Crystal record: PtPd2Cu (Cmmm)

The starting structure is a calculated one from the Alexandria database (agm005600287).

Method
r2SCAN: meta-GGA DFT (our DFT code), gave the structure
HSE06: hybrid DFT (our DFT code), relaxed for itself

Computing times, on virtual CPUs of a shared AMD EPYC server
Method | k-points | One run
r2SCAN (our DFT code) | 9×9×14 | 71 s on 1 CPU
MS2 (VASP) | 9×9×14 | not given
MS-PBEl (VASP) | 9×9×14 | not given
HSE06 (our DFT code) | 7×7×11 | 45 s on 4 CPUs
HISS (our DFT code) | 7×7×11 | 49 s on 4 CPUs
One run is the wall time to compute the 4-atom cell from scratch, at fixed geometry with those k-points, plus any analysis of its bands, orbitals and charges, which differs between methods.

The plasma energy is the unscreened one, from the bands' slopes on the Fermi surface, which was sampled on a fine grid of its own, and not on the k-mesh. It is not the plasmon's energy, which is shifted by transitions between bands. Among metals that have been measured, Drude fits to optical data mostly come within 10% of such values for simple and noble metals. They are up to about 40% lower for transition metals and their compounds, and lower still for strongly correlated ones. The mean over directions is a root mean square. Spin-orbit coupling can matter with Pt: in tests on metals with 5d elements, it lowered the plasma energy by 5% typically and 17% at most. The resistivity is only the part that phonons cause in a perfect, ordered crystal, by the Boltzmann equation with harmonic phonons and no thermal expansion. In tests, half of 74 compounds measured 1.1 to 2 times r2SCAN's value, or 1.2 to 2.1 times PBEsol's, in part from their defects. A quarter measured more, carbides often several times as much, and a few about a third less than was computed. Spin-orbit coupling is left out, and can matter with Pt: in tests with Ta, W, Re, Ir and Pt, leaving it out put the resistivity 4 to 36% low. The mean over directions is the inverse of the mean conductivity, and is near a polycrystal's value. HSE06 tends to make a metal's bands too wide and its moments too large, so a GGA is often nearer to measurement.

Structure
The crystal is orthorhombic (Cmmm). Its primitive cell in JSON:
{"lattice_angstrom": [[2.6959, -3.8641, 0.0], [2.6959, 3.8641, 0.0], [0.0, 0.0, 2.7358]], "species": ["Cu", "Pd", "Pd", "Pt"], "fractional": [[0.0, 0.0, 0.5], [0.0, 0.5, 0.0], [0.5, 0.0, 0.0], [0.5, 0.5, 0.5]]}

Properties
Formation energy (eV/atom): r2SCAN gives −0.110, HSE06 gives −0.158
Volume per atom (Å³): r2SCAN gives 14.25, HSE06 gives 14.28
Resistivity from phonons at 300 K (mean over directions), in μΩ cm: r2SCAN gives 7.10
Drude plasma energy (mean over directions), in eV: r2SCAN gives 6.81

It has no band gap in r2SCAN, and the states at the Fermi level are mainly Pd d and Pt d. It has none in HSE06 or HISS either.

Stability
At 0 K, r2SCAN finds no imaginary vibration in a supercell of 180 atoms.